Computed properties of RbIBr (Cm)

RbIBr was modelled from CsBr2 (C2/m) by replacing 50% of the Br by I in an ordered pattern, then rearranging the I and Br atoms into a pattern of space group Cm, then replacing Cs by Rb.

Our DFT code relaxed the cell in PBEsol, with our DFT code's soft PAW datasets, plane waves to 420 eV, Gaussian smearing of 0.02 eV. That geometry also served for the hybrid HSE06 (our DFT code) and MS1 (VASP).

Computing times, on virtual CPUs of a shared Intel Xeon server
Method | k-points | One run
PBEsol (our DFT code) | 4×3×4 | 2.6 min on 2 CPUs
MS1 (VASP) | 4×3×4 | not given
r2SCAN (our DFT code) | 4×3×4 | 3.6 min on 1 CPU
HSE06 (our DFT code) | 3×2×3 | 4.7 min on 2 CPUs
HISS (our DFT code) | 3×2×3 | 5.6 min on 2 CPUs
One run is the wall time to compute the 12-atom cell from scratch, at fixed geometry with those k-points, plus any analysis of its bands, orbitals and charges, which differs between methods. Semilocal runs correct the energies, forces and stresses of HSE06 (our DFT code) and HISS (our DFT code) for a coarse k-mesh, and a single run's time leaves them out.

Spin-orbit coupling is left out of the properties listed below, though the crystal holds I. The formation energy's elemental references include the Br2 molecule and the I2 molecule. MS1 is a meta-GGA “made simple”, with one fitted parameter. MS1 typically makes a semiconductor's gap 0.6 eV too narrow. The HSE06 k-mesh is coarse, which can put its gap about 0.05 eV off.

Monoclinic, Cm (No. 8), with a = 19.817 Å, b = 6.608 Å, c = 9.164 Å, β = 116.9°
I 2a (0.3184, 0, 0.182), 2a (0.8352, 0, 0.688), 2a (0.4434, 0, 0.057), 2a (0.5562, 0, 0.941)
Br 2a (0.1623, 0, 0.326), 2a (0.6774, 0, 0.822), 2a (0.9480, 0, 0.553), 2a (0.0481, 0, 0.445)
Rb 2a (0.1266, 0, 0.888), 2a (0.6327, 0, 0.417), 2a (0.3573, 0, 0.592), 2a (0.8642, 0, 0.110)

At 0 K, r2SCAN in our DFT code finds a vibration that is very soft or unstable.

Property | Method and value
Band gap (eV) | PBEsol gives 1.36, HSE06 gives 1.90, MS1 gives 1.56
Formation energy (eV/atom) | PBEsol gives −1.278
Volume per atom (Å³) | PBEsol gives 44.59

In PBEsol the gap is indirect; the valence edge is mainly I p and Br p; the conduction edge is mainly Br p and I p. The machine-learned potential MACE-MPA-0 has no result, as it relaxes the crystal to another structure.